Crystal record: Lu2CoTiO6 (Fm-3m)

Lu2CoTiO6 was derived from La2CoTiO6 (Fm-3m) by replacing La by Lu.

The DFT code relaxed the cell in PBEsol, with the DFT code's soft PAW datasets, plane waves to 420 eV, Gaussian smearing of 0.1 eV. A copy was also relaxed with the machine-learned potential PET-OMat-S.

Computing times, on virtual CPUs of a shared Intel Xeon (Granite Rapids) server
Method | k-points | One run
PBEsol | 7×7×7 | 93 s on 1 CPU
r2SCAN | 7×7×7 | 2.8 min on 1 CPU
HSE06 | 4×4×4 | 94 s on 4 CPUs
PET-OMat-S | n/a | under 1 s on 1 CPU
One run is the wall time to compute the 10-atom cell from scratch, at fixed geometry with those k-points, plus any analysis of its bands, orbitals and charges, which differs between methods.

A machine-learned potential finds that this structure, once disturbed, distorts and gains at least 481 meV per atom. The density of states is a broadened average over interpolated bands, and can be 20% or more from the value at the Fermi level itself. PBEsol often misses the gap of magnetic compounds like this one. Bulk Lu2CoTiO6 was computed with parallel spins. At its relaxed geometry under PBEsol, the lower of two antiparallel starts ends within 15 meV per magnetic atom, so the true order is left open. A review of the runs doubts the spin moment per atom from HSE06, as the run may have ended in a false, metastable or unconverged electronic or spin state.

Property | PBEsol | PET-OMat-S
Formation energy (eV/atom) | −2.520 | n/a
Spin moment per atom (μB) | 0.09 | n/a
Volume per atom (Å³) | 10.54 | 11.17
Density of states at E_F (states/eV per atom) | 0.23 | n/a

It has no band gap in PBEsol.

At 0 K, PET-OMat-S finds it unstable, with imaginary vibration at the zone centre (down to 352i cm⁻¹).

data_Lu2CoTiO6
_symmetry_space_group_name_H-M 'Fm-3m'
_symmetry_Int_Tables_number 225
_cell_length_a 7.499
_cell_length_b 7.499
_cell_length_c 7.499
_cell_angle_alpha 90
_cell_angle_beta 90
_cell_angle_gamma 90
loop_
_atom_site_label
_atom_site_fract_x
_atom_site_fract_y
_atom_site_fract_z
O1 0 0 0.2519
Ti1 0 0 0
Co1 0 0 0.5
Lu1 0.25 0.25 0.25